Relaxed structures: Ba5As2

The amount of Sr in Ba5As2 was varied, by putting it in place of one Ba atom (4-fold site) in cells of 28 and 14 atoms. In each cell the atoms and the lattice relaxed.

Ba5As2 (C2/c), relaxed in PBEsol (our DFT code):
{"group": "C2/c", "cell": {"a": 17.442, "b": 7.492, "c": 8.643, "beta": 97.58}, "sites": [["As", "8f", 0.107, 0.1999, 0.0862], ["Ba", "4e", 0, 0.0833, 0.75], ["Ba", "8f", 0.0874, 0.3964, 0.4193], ["Ba", "8f", 0.2178, 0.0865, 0.813]]}

Ba5As2 (C2/c), relaxed in vdW-DF3-opt2 (Quantum ESPRESSO):
{"group": "C2/c", "cell": {"a": 17.64, "b": 7.534, "c": 8.706, "beta": 97.48}, "sites": [["As", "8f", 0.1071, 0.1975, 0.5857], ["Ba", "4e", 0, 0.0859, 0.25], ["Ba", "8f", 0.088, 0.3964, 0.92], ["Ba", "8f", 0.2182, 0.0864, 0.3121]]}

Ba5As2 (C2/c), relaxed in r2SCAN+D3(BJ) (our DFT code):
{"group": "C2/c", "cell": {"a": 17.517, "b": 7.64, "c": 8.775, "beta": 97.06}, "sites": [["As", "8f", 0.1071, 0.2007, 0.5853], ["Ba", "4e", 0, 0.0829, 0.25], ["Ba", "8f", 0.0865, 0.3982, 0.9177], ["Ba", "8f", 0.2183, 0.0792, 0.3162]]}

Ba5As2 (C2/c), relaxed in HSE06 (our DFT code):
{"group": "C2/c", "cell": {"a": 18.764, "b": 7.759, "c": 8.633, "beta": 96.37}, "sites": [["As", "8f", 0.1067, 0.1944, 0.5857], ["Ba", "4e", 0, 0.0741, 0.25], ["Ba", "8f", 0.0918, 0.4185, 0.9106], ["Ba", "8f", 0.2095, 0.0711, 0.3162]]}

Sr substituting for Ba (4-fold site) in Ba5As2 (C2/c), 5% Sr, relaxed in r2SCAN (our DFT code):
28
Lattice="8.9072 3.8352 0.0111 -1.0699 7.6723 8.6928 -1.0687 -7.6718 8.6925" pbc="T T T"
Ba 8.632 4.458 2.184
Ba 3.506 0.618 2.734
As 6.536 2.288 3.602
Ba 6.735 -0.778 5.056
As 1.289 1.539 5.093
Ba 6.731 6.95 5.111
Ba 4.312 3.23 5.952
Ba -0.798 -0.618 6.526
Ba 2.989 -0.617 7.086
Ba 2.976 7.058 7.102
Ba 0.569 -4.554 7.939
As 6.004 -2.3 7.953
Ba 0.573 3.055 7.994
As 6.047 5.329 8.009
Ba 6.198 0.78 9.424
As 0.746 6.126 9.444
Ba 6.22 8.389 9.438
As 0.711 -1.462 9.468
Ba 3.78 -3.23 10.306
Ba 3.805 4.439 10.314
Sr -1.33 0.61 10.866
Ba 2.445 0.591 11.439
Ba 0.023 -3.053 12.317
As 5.542 2.371 12.278
Ba 0.027 4.554 12.306
As 0.199 1.492 13.737
Ba 3.259 3.211 14.651
Ba 7.032 3.221 15.217

Sr substituting for Ba (4-fold site) in Ba5As2 (C2/c), 5% Sr, relaxed in PBEsol (our DFT code):
28
Lattice="8.7315 3.7177 -0.0423 -1.1032 7.4431 8.54 -1.097 -7.4428 8.5405" pbc="T T T"
Ba 8.448 4.352 2.093
Ba 3.443 0.658 2.635
As 6.396 2.225 3.498
Ba 6.565 -0.806 4.895
As 1.222 1.493 4.993
Ba 6.563 6.684 4.953
Ba 4.169 3.08 5.835
Ba -0.818 -0.624 6.41
Ba 2.909 -0.661 6.908
Ba 2.9 6.788 6.94
Ba 0.515 -4.475 7.816
As 5.852 -2.234 7.768
As 5.889 5.16 7.835
Ba 0.52 2.916 7.869
Ba 6.019 0.808 9.178
Ba 6.041 8.19 9.205
As 0.643 -1.421 9.29
As 0.66 5.946 9.268
Ba 3.621 -3.072 10.115
Ba 3.637 4.359 10.131
Sr -1.367 0.617 10.676
Ba 2.366 0.63 11.194
As 5.359 2.293 12.02
Ba -0.047 -2.907 12.127
Ba -0.049 4.471 12.111
As 0.105 1.439 13.482
Ba 3.078 3.046 14.395
Ba 6.799 3.097 14.899

Sr substituting for Ba (4-fold site) in Ba5As2 (C2/c), 5% Sr, relaxed in vdW-DF3-opt2 (Quantum ESPRESSO):
28
Lattice="8.8222 3.7396 -0.037 -1.107 7.482 8.6082 -1.1049 -7.4817 8.6082" pbc="T T T"
Ba 8.538 4.398 2.114
Ba 3.488 0.661 2.654
As 6.464 2.254 3.532
Ba 6.627 -0.816 4.927
As 1.241 1.487 5.031
Ba 6.624 6.721 4.99
Ba 4.209 3.098 5.894
Ba -0.82 -0.649 6.455
Ba 2.954 -0.665 6.959
Ba 2.945 6.827 6.99
As 5.912 -2.259 7.838
Ba 0.535 -4.496 7.885
Ba 0.539 2.921 7.948
As 5.96 5.17 7.908
Ba 6.077 0.821 9.247
As 0.679 5.99 9.34
Ba 6.098 8.235 9.274
As 0.652 -1.404 9.363
Ba 3.652 -3.087 10.205
Ba 3.678 4.388 10.219
Sr -1.374 0.632 10.762
Ba 2.403 0.641 11.279
As 5.424 2.329 12.123
Ba -0.029 -2.916 12.232
Ba -0.029 4.493 12.215
As 0.111 1.426 13.583
Ba 3.11 3.063 14.517
Ba 6.877 3.093 15.029

Sr substituting for Ba (4-fold site) in Ba5As2 (C2/c), 5% Sr, relaxed in r2SCAN+D3(BJ) (our DFT code):
28
Lattice="8.7649 3.7928 -0.0117 -1.0755 7.5886 8.6768 -1.0735 -7.5878 8.6764" pbc="T T T"
Ba 8.487 4.433 2.156
Ba 3.471 0.62 2.718
As 6.428 2.26 3.583
Ba 6.622 -0.811 5.008
As 1.246 1.527 5.073
Ba 6.624 6.835 5.064
Ba 4.199 3.19 5.93
Ba -0.801 -0.634 6.511
Ba 2.952 -0.617 7.059
Ba 2.945 6.972 7.081
Ba 0.527 -4.544 7.939
As 5.894 -2.271 7.925
Ba 0.533 2.982 7.994
As 5.936 5.269 7.987
As 0.678 -1.449 9.443
Ba 6.086 0.815 9.365
As 0.706 6.054 9.417
Ba 6.107 8.337 9.385
Ba 3.658 -3.186 10.271
Ba 3.682 4.402 10.284
Sr -1.334 0.624 10.847
Ba 2.42 0.595 11.409
As 5.419 2.344 12.24
Ba -0.015 -2.978 12.313
Ba -0.019 4.543 12.299
As 0.158 1.473 13.699
Ba 3.133 3.163 14.614
Ba 6.88 3.163 15.168

Sr substituting for Ba (4-fold site) in Ba5As2 (C2/c), 5% Sr, relaxed in HSE06 (our DFT code):
28
Lattice="9.4365 3.8507 0.1043 -1.0433 7.7056 8.5311 -1.0402 -7.7048 8.5308" pbc="T T T"
Ba -0.257 0.586 2.139
Ba 3.618 0.533 2.739
As 6.995 2.344 3.614
As 1.431 1.498 5.018
Ba 7.122 -0.67 5.078
Ba 7.054 7.102 5.13
Ba 4.775 3.311 5.892
Ba -0.767 -0.575 6.394
Ba 3.104 -0.55 7.02
Ba 3.056 7.184 7.008
Ba 0.795 -4.455 7.773
Ba 0.771 3.184 7.819
As 6.465 -2.348 7.891
As 6.531 5.305 7.93
As 0.792 -1.434 9.289
As 0.865 6.203 9.284
Ba 6.587 0.673 9.368
Ba 6.581 8.302 9.38
Ba 4.276 -3.328 10.168
Ba 4.291 4.373 10.155
Sr 8.131 4.422 10.764
Ba 2.522 0.513 11.271
Ba 0.271 4.456 12.045
Ba 0.23 -3.186 12.071
As 6.049 2.423 12.143
As 0.284 1.461 13.496
Ba 3.77 3.321 14.413
Ba 7.6 3.272 15.037

Sr substituting for Ba (4-fold site) in Ba5As2 (C2/c), 10% Sr, relaxed in r2SCAN (our DFT code):
14
Lattice="0 7.6218 0 -1.0717 0 8.6641 8.909 -3.8109 0.0086" pbc="T T T"
Ba 7.293 0.759 0.726
As 1.772 6.156 0.775
Ba 4.872 4.412 1.618
Sr -0.268 0.618 2.166
Ba 3.501 0.601 2.722
As 6.601 2.345 3.565
Ba 1.08 4.57 3.615
As 1.265 1.485 5.024
Ba 6.735 -0.757 5.057
Ba 4.324 3.187 5.934
Ba -0.804 7.005 6.498
Ba 2.978 -0.623 7.071
Ba 0.567 3.054 7.947
As 6.037 -2.326 7.981

Sr substituting for Ba (4-fold site) in Ba5As2 (C2/c), 10% Sr, relaxed in PBEsol (our DFT code):
14
Lattice="0 7.402 0 -1.1021 0 8.5107 8.7384 -3.701 -0.0439" pbc="T T T"
Ba 7.149 0.784 0.641
As 1.738 5.978 0.75
Ba 4.734 4.348 1.586
Sr -0.276 0.623 2.128
Ba 3.454 0.647 2.625
As 6.449 2.277 3.462
Ba 1.038 4.485 3.57
Ba 6.566 -0.779 4.907
As 1.206 1.439 4.92
Ba 4.178 3.03 5.824
Ba -0.827 6.785 6.383
Ba 2.907 -0.671 6.899
As 5.88 -2.262 7.802
Ba 0.519 2.922 7.815

Sr substituting for Ba (4-fold site) in Ba5As2 (C2/c), 10% Sr, relaxed in vdW-DF3-opt2 (Quantum ESPRESSO):
14
Lattice="0 7.4401 0 -1.1073 0 8.5758 8.8209 -3.7201 -0.039" pbc="T T T"
Ba 7.205 0.793 0.643
As 1.752 6.027 0.755
Ba 4.774 4.374 1.606
Sr -0.277 0.64 2.144
Ba 3.493 0.654 2.643
As 6.515 2.307 3.494
Ba 1.063 4.513 3.606
Ba 6.622 -0.789 4.937
As 1.215 1.429 4.951
Ba 4.211 3.048 5.878
Ba -0.83 6.796 6.432
Ba 2.948 -0.672 6.947
As 5.945 -2.291 7.873
Ba 0.537 2.931 7.888

Sr substituting for Ba (4-fold site) in Ba5As2 (C2/c), 10% Sr, relaxed in r2SCAN+D3(BJ) (our DFT code):
14
Lattice="0 7.5389 0 -1.0771 0 8.6489 8.7643 -3.7694 -0.0148" pbc="T T T"
Ba 7.182 0.792 0.686
As 1.744 6.087 0.766
Ba 4.749 4.376 1.602
Sr -0.269 0.633 2.162
Ba 3.476 0.607 2.708
As 6.482 2.317 3.544
Ba 1.044 4.561 3.624
Ba 6.621 -0.788 5.013
As 1.225 1.469 5.002
Ba 4.203 3.142 5.912
Ba -0.808 6.906 6.487
Ba 2.946 -0.628 7.046
Ba 0.527 2.981 7.946
As 5.924 -2.3 7.957

Sr substituting for Ba (4-fold site) in Ba5As2 (C2/c), 10% Sr, relaxed in HSE06 (our DFT code):
14
Lattice="0 7.6514 0 -1.0428 0 8.5125 9.4394 -3.8257 0.1038" pbc="T T T"
Ba 7.647 0.649 0.832
As 1.826 6.219 0.76
Ba 5.348 4.338 1.631
Sr -0.261 0.58 2.128
Ba 3.57 0.512 2.729
Ba 1.271 4.474 3.528
As 7.092 2.393 3.6
As 1.352 1.457 4.955
Ba 7.099 -0.649 5.08
Ba 4.806 3.29 5.871
Ba -0.782 7.07 6.384
Ba 3.069 -0.536 7.001
Ba 0.776 3.177 7.793
As 6.523 -2.369 7.917
